Computed properties of Sn5CGe4 (I-4)

Sn5CGe4 was derived from Si5CGe4 (I-4; itself made from SiGe by substitution) by replacing Si by Sn.

r2SCAN: meta-GGA DFT (VASP), gave the structure
PET-MAD-S 1.6: machine-learned potential, relaxed for itself

Computing times, on virtual CPUs of a shared AMD EPYC server
Method | k-points | One run
r2SCAN (VASP) | 6×6×6 | not given
r2SCAN (GPAW) | 6×6×6 | 16 min on 8 CPUs
mBJ (VASP) | 6×6×6 | not given
TASK (GPAW) | 6×6×6 | 19 min on 8 CPUs
HSE06 (VASP) | 3×3×3 | not given
PET-MAD-S 1.6 | n/a | 1 s on 1 CPU
One run is the wall time to compute the 10-atom cell from scratch, at fixed geometry with those k-points, plus any analysis of its bands, orbitals and charges, which differs between methods.

The formation energy's elemental references include diamond-cubic C.

The crystal is tetragonal (I-4). Its primitive cell in POSCAR format:
Sn5CGe4
1.0
-4.656 4.656 2.9592
4.656 -4.656 2.9592
4.656 4.656 -2.9592
C Sn Ge
1 5 4
Direct
0.25 0.75 0.5
0.9504 0.7164 0.5916
0.5 0.5 0
0.1248 0.3589 0.4084
0.6411 0.0496 0.7659
0.2836 0.8752 0.2341
0.4599 0.352 0.3117
0.0403 0.1482 0.6883
0.648 0.9597 0.1079
0.8518 0.5401 0.8921

Method | Formation energy (eV/atom) | Volume per atom (Å³) | Bulk modulus (GPa)
r2SCAN | 0.232 | 25.66 | n/a
PET-MAD-S 1.6 | 0.228 | 25.72 | 62

It has no band gap in r2SCAN.

At 0 K, PET-MAD-S 1.6 finds no imaginary vibration in a supercell of 80 atoms. In r2SCAN it is unstable against its elements.